Relaxed structures: UCuP2

In UCuP2, every Cu atom was replaced by Co, Ag or Au. Each began in the structure of UCuP2, and the atoms and the lattice relaxed within its symmetry.

UCuP2 (I4/mmm), spin-polarized, relaxed in LDA:
{"group": "I4/mmm", "cell": {"a": 3.709, "c": 17.939}, "sites": [["Cu", "4d", 0, 0.5, 0.25], ["P", "4c", 0, 0.5, 0], ["P", "4e", 0, 0, 0.3321], ["U", "4e", 0, 0, 0.1097]]}

UCoP2 (I4/mmm), spin-polarized, relaxed in LDA (doubtful):
{"group": "I4/mmm", "cell": {"a": 3.671, "c": 17.382}, "sites": [["Co", "4d", 0, 0.5, 0.25], ["P", "4c", 0, 0.5, 0], ["P", "4e", 0, 0, 0.3235], ["U", "4e", 0, 0, 0.1148]]}

UAgP2 (I4/mmm), spin-polarized, relaxed in LDA (doubtful):
{"group": "I4/mmm", "cell": {"a": 3.814, "c": 18.522}, "sites": [["Ag", "4d", 0, 0.5, 0.25], ["P", "4c", 0, 0.5, 0], ["P", "4e", 0, 0, 0.3511], ["U", "4e", 0, 0, 0.1031]]}

UAuP2 (I4/mmm), spin-polarized, unstable to distortion according to a learned potential, relaxed in LDA:
{"group": "I4/mmm", "cell": {"a": 3.857, "c": 17.973}, "sites": [["Au", "4d", 0, 0.5, 0.25], ["P", "4c", 0, 0.5, 0], ["P", "4e", 0, 0, 0.3596], ["U", "4e", 0, 0, 0.1051]]}
